Relaxed structures: RbCdBr3

The crystal structure of RbCdBr3 was changed from Pm-3m to P63/mmc or P63mc. The composition was held, and the atoms and the lattice relaxed within each structure's symmetry.

RbCdBr3 (Pm-3m), relaxed in rSCAN (VASP):
{"group": "Pm-3m", "cell": {"a": 5.509}, "sites": [["Br", "3c", 0, 0.5, 0.5], ["Cd", "1b", 0.5, 0.5, 0.5], ["Rb", "1a", 0, 0, 0]]}

RbCdBr3 (P63/mmc), unstable to distortion according to a learned potential, relaxed in PBEsol (VASP):
{"group": "P6_3/mmc", "cell": {"a": 7.509, "c": 6.696}, "sites": [["Br", "6h", 0.1691, 0.3382, 0.25], ["Cd", "2a", 0, 0, 0], ["Rb", "2d", "1/3", "2/3", 0.75]]}

RbCdBr3 (P63/mmc), unstable to distortion according to a learned potential, relaxed in rSCAN (VASP):
{"group": "P6_3/mmc", "cell": {"a": 7.62, "c": 6.752}, "sites": [["Br", "6h", 0.1677, 0.3355, 0.25], ["Cd", "2a", 0, 0, 0], ["Rb", "2d", "1/3", "2/3", 0.75]]}

RbCdBr3 (P63mc), unstable to distortion according to a learned potential, relaxed in PBEsol (VASP):
{"group": "P6_3mc", "cell": {"a": 7.509, "c": 6.694}, "sites": [["Br", "6c", 0.1691, 0.3382, 0.1311], ["Cd", "2a", 0, 0, 0.3812], ["Rb", "2b", "1/3", "2/3", 0.6339]]}

RbCdBr3 (P63mc), unstable to distortion according to a learned potential, relaxed in rSCAN (VASP):
{"group": "P6_3mc", "cell": {"a": 7.62, "c": 6.752}, "sites": [["Br", "6c", 0.1677, 0.3354, 0.1311], ["Cd", "2a", 0, 0, 0.3812], ["Rb", "2b", "1/3", "2/3", 0.6338]]}
